Relaxed structures: Li4TiO4

In Li4TiO4, one Ti atom in 4 was replaced by Sc, V or Sb. All runs used one cell of 36 atoms, in which the atoms and the lattice relaxed.

Sc substituting for Ti in Li4TiO4 (Cmcm), 1 in 4, spin-polarized, relaxed in PBE (VASP):
{"group": "Imm2", "cell": {"a": 8.066, "b": 12.403, "c": 7.453}, "sites": [["Li", "4c", 0.1446, 0, 0.7357], ["Li", "4c", 0.1487, 0.5, 0.7281], ["Li", "8e", 0.1436, 0.2494, 0.2688], ["Li", "8e", 0.1542, 0.1258, 0.0029], ["Li", "8e", 0.1591, 0.3741, 0.9986], ["O", "4c", 0.1966, 0, 0.4712], ["O", "4c", 0.2147, 0.5, 0.4709], ["O", "4d", 0, 0.1233, 0.2071], ["O", "4d", 0, 0.1287, 0.7966], ["O", "4d", 0, 0.3663, 0.1938], ["O", "4d", 0, 0.3756, 0.7933], ["O", "8e", 0.1963, 0.2518, 0.5315], ["Sc", "2b", 0, 0.5, 0.3384], ["Ti", "2a", 0, 0, 0.344], ["Ti", "4d", 0, 0.2516, 0.6583]]}

V substituting for Ti in Li4TiO4 (Cmcm), 1 in 4, spin-polarized, relaxed in PBE (VASP):
{"group": "Imm2", "cell": {"a": 7.977, "b": 12.354, "c": 7.395}, "sites": [["Li", "4c", 0.1452, 0.5, 0.7266], ["Li", "4c", 0.1461, 0, 0.73], ["Li", "8e", 0.1459, 0.2491, 0.2714], ["Li", "8e", 0.1588, 0.3759, 0.0025], ["Li", "8e", 0.1595, 0.1256, 0.9982], ["O", "4c", 0.1979, 0, 0.4674], ["O", "4c", 0.1994, 0.5, 0.4579], ["O", "4d", 0, 0.1238, 0.2018], ["O", "4d", 0, 0.1264, 0.7965], ["O", "4d", 0, 0.3747, 0.7976], ["O", "4d", 0, 0.3751, 0.2108], ["O", "8e", 0.1989, 0.2497, 0.5335], ["Ti", "2a", 0, 0, 0.3402], ["Ti", "4d", 0, 0.2504, 0.6596], ["V", "2b", 0, 0.5, 0.341]]}

Sb substituting for Ti in Li4TiO4 (Cmcm), 1 in 4, spin-polarized, relaxed in PBE (VASP):
{"group": "Imm2", "cell": {"a": 8.142, "b": 12.388, "c": 7.421}, "sites": [["Li", "4c", 0.1406, 0, 0.731], ["Li", "4c", 0.1507, 0.5, 0.7327], ["Li", "8e", 0.1459, 0.2491, 0.2711], ["Li", "8e", 0.1523, 0.1298, 0.9985], ["Li", "8e", 0.1615, 0.3757, 0.0002], ["O", "4c", 0.1948, 0, 0.4651], ["O", "4c", 0.2334, 0.5, 0.463], ["O", "4d", 0, 0.1259, 0.2044], ["O", "4d", 0, 0.1298, 0.7938], ["O", "4d", 0, 0.3743, 0.2014], ["O", "4d", 0, 0.3758, 0.796], ["O", "8e", 0.1968, 0.2506, 0.5321], ["Sb", "2b", 0, 0.5, 0.367], ["Ti", "2a", 0, 0, 0.3375], ["Ti", "4d", 0, 0.2521, 0.6566]]}
